Relaxed structures: Ba2FeNbO6

One point defect at a time was put into Ba2FeNbO6: Fe vacancy; Fe-on-Nb antisite. The perfect cell has 40 atoms. Its lattice was held, and the atoms relaxed.

Ba2FeNbO6 (P4/mmm), spin-polarized, not the ground state, relaxed in r2SCAN:
{"group": "P4/mmm", "cell": {"a": 4.033, "c": 8.268}, "sites": [["Ba", "2g", 0, 0, 0.2293], ["Fe", "1c", 0.5, 0.5, 0], ["Nb", "1d", 0.5, 0.5, 0.5], ["O", "2e", 0, 0.5, 0.5], ["O", "2f", 0, 0.5, 0], ["O", "2h", 0.5, 0.5, 0.2631]]}

Ba2FeNbO6 (P4/mmm), spin-polarized, not the ground state, relaxed in r2SCAN+rVV10:
{"group": "P4/mmm", "cell": {"a": 4.024, "c": 8.223}, "sites": [["Ba", "2g", 0, 0, 0.2295], ["Fe", "1c", 0.5, 0.5, 0], ["Nb", "1d", 0.5, 0.5, 0.5], ["O", "2e", 0, 0.5, 0.5], ["O", "2f", 0, 0.5, 0], ["O", "2h", 0.5, 0.5, 0.2621]]}

A neutral Fe vacancy in Ba2FeNbO6 (P4/mmm), 40-atom cell, spin-polarized, not the ground state, relaxed in r2SCAN:
{"group": "I4/mmm", "cell": {"a": 8.067, "c": 16.536}, "sites": [["Ba", "16m", 0.2429, 0.2429, 0.1127], ["Fe", "2b", 0, 0, 0.5], ["Fe", "4c", 0, 0.5, 0], ["Nb", "4d", 0, 0.5, 0.25], ["Nb", "4e", 0, 0, 0.2549], ["O", "4e", 0, 0, 0.1426], ["O", "4e", 0, 0, 0.3767], ["O", "8g", 0, 0.5, 0.1305], ["O", "8i", 0, 0.2826, 0], ["O", "8j", 0, 0.2454, 0.5], ["O", "16n", 0, 0.2515, 0.2547]]}

A neutral Fe vacancy in Ba2FeNbO6 (P4/mmm), 40-atom cell, spin-polarized, not the ground state, relaxed in PBEsol:
{"group": "I4/mmm", "cell": {"a": 7.969, "c": 16.407}, "sites": [["Ba", "16m", 0.2434, 0.2434, 0.1117], ["Fe", "2b", 0, 0, 0.5], ["Fe", "4c", 0, 0.5, 0], ["Nb", "4d", 0, 0.5, 0.25], ["Nb", "4e", 0, 0, 0.2563], ["O", "4e", 0, 0, 0.1433], ["O", "4e", 0, 0, 0.381], ["O", "8g", 0, 0.5, 0.1291], ["O", "8i", 0, 0.2803, 0], ["O", "8j", 0, 0.2396, 0.5], ["O", "16n", 0, 0.2513, 0.2561]]}

A neutral Fe vacancy in Ba2FeNbO6 (P4/mmm), 40-atom cell, spin-polarized, not the ground state, relaxed in r2SCAN+rVV10:
{"group": "I4/mmm", "cell": {"a": 8.047, "c": 16.446}, "sites": [["Ba", "16m", 0.2428, 0.2428, 0.1128], ["Fe", "2b", 0, 0, 0.5], ["Fe", "4c", 0, 0.5, 0], ["Nb", "4d", 0, 0.5, 0.25], ["Nb", "4e", 0, 0, 0.2547], ["O", "4e", 0, 0, 0.1417], ["O", "4e", 0, 0, 0.3769], ["O", "8g", 0, 0.5, 0.13], ["O", "8i", 0, 0.2818, 0], ["O", "8j", 0, 0.2456, 0.5], ["O", "16n", 0, 0.2515, 0.2545]]}

A neutral Fe-on-Nb antisite in Ba2FeNbO6 (P4/mmm), 40-atom cell, spin-polarized, not the ground state, relaxed in r2SCAN:
{"group": "I4/mmm", "cell": {"a": 8.067, "c": 16.536}, "sites": [["Ba", "16m", 0.246, 0.246, 0.3686], ["Fe", "2b", 0, 0, 0.5], ["Fe", "4d", 0, 0.5, 0.25], ["Fe", "4e", 0, 0, 0.2512], ["Nb", "2a", 0, 0, 0], ["Nb", "4c", 0, 0.5, 0], ["O", "4e", 0, 0, 0.1215], ["O", "4e", 0, 0, 0.3673], ["O", "8g", 0, 0.5, 0.1182], ["O", "8i", 0, 0.2471, 0], ["O", "8j", 0, 0.2519, 0.5], ["O", "16n", 0, 0.2607, 0.2484]]}

A neutral Fe-on-Nb antisite in Ba2FeNbO6 (P4/mmm), 40-atom cell, spin-polarized, not the ground state, relaxed in PBEsol:
{"group": "I4/mmm", "cell": {"a": 7.969, "c": 16.407}, "sites": [["Ba", "16m", 0.2463, 0.2463, 0.1329], ["Fe", "2a", 0, 0, 0], ["Fe", "4d", 0, 0.5, 0.25], ["Fe", "4e", 0, 0, 0.2478], ["Nb", "2b", 0, 0, 0.5], ["Nb", "4c", 0, 0.5, 0], ["O", "4e", 0, 0, 0.1335], ["O", "4e", 0, 0, 0.3788], ["O", "8g", 0, 0.5, 0.122], ["O", "8i", 0, 0.2516, 0], ["O", "8j", 0, 0.249, 0.5], ["O", "16n", 0, 0.244, 0.2511]]}

A neutral Fe-on-Nb antisite in Ba2FeNbO6 (P4/mmm), 40-atom cell, spin-polarized, not the ground state, relaxed in r2SCAN+rVV10:
{"group": "I4/mmm", "cell": {"a": 8.047, "c": 16.446}, "sites": [["Ba", "16m", 0.2459, 0.2459, 0.1314], ["Fe", "2a", 0, 0, 0], ["Fe", "4d", 0, 0.5, 0.25], ["Fe", "4e", 0, 0, 0.2489], ["Nb", "2b", 0, 0, 0.5], ["Nb", "4c", 0, 0.5, 0], ["O", "4e", 0, 0, 0.1318], ["O", "4e", 0, 0, 0.3782], ["O", "8g", 0, 0.5, 0.1189], ["O", "8i", 0, 0.252, 0], ["O", "8j", 0, 0.2473, 0.5], ["O", "16n", 0, 0.2598, 0.2516]]}
